Trigonal CaIn2ZrO6 from first principles

This crystal was derived from PbAl2HfO6 (R32; itself made from LaAlO3 by substitution) by replacing Hf by Zr, then replacing Al by In, then replacing Pb by Ca.

r2SCAN: meta-GGA DFT (VASP), gave the structure
HSE06@PBE: hybrid DFT (GPAW), at the r2SCAN geometry
PBE: plane-wave DFT (VASP), relaxed for itself

Computing times, on virtual CPUs of a shared server
Method | k-points | One run
r2SCAN (VASP) | 6×6×6 | not given
r2SCAN (GPAW) | 6×6×6 | 6.9 min on 6 CPUs
PBE (VASP) | 6×6×6 | not given
mBJ (VASP) | 6×6×6 | not given
HSE06@PBE (GPAW) | 3×3×3 | 2.9 min on 4 CPUs
One run is the wall time to compute the 10-atom cell from scratch, at fixed geometry with those k-points, plus any analysis of its bands, orbitals and charges, which differs between methods.

A machine-learned potential finds that this structure, once disturbed, distorts and gains at least 152 meV per atom.

The crystal is trigonal (R32). Its primitive cell in extended XYZ format, in Å:
10
Lattice="2.863 1.6529 4.6001 -2.863 1.6529 4.6001 0 -3.3059 4.6001" pbc="T T T"
O 1.751 -0.273 4.6
O -1.112 -1.379 4.6
O -0.639 1.653 4.6
O 0.998 1.729 6.9
O -1.996 0 6.9
O 0.998 -1.729 6.9
In 0 0 10.324
In 0 0 3.476
Zr 0 0 6.9
Ca 0 0 0

At 0 K, the machine-learned potential MACE-MPA-0 finds it unstable, with imaginary vibration at the zone centre (down to 280i cm⁻¹).

Property | Method and value
Band gap (eV) | r2SCAN gives 3.33, HSE06@PBE gives 4.16, PBE gives 2.54
Formation energy (eV/atom) | r2SCAN gives −2.492, PBE gives −2.198
Volume per atom (Å³) | r2SCAN gives 13.06, PBE gives 13.50
Harmonic-mean electron mass (m_e) | r2SCAN gives 0.483, PBE gives 0.459

In r2SCAN the gap is indirect; the valence edge is mainly O p; the conduction edge is mainly In s and O s. mBJ in the program VASP disagrees on the harmonic-mean electron mass, giving 1.176 m_e.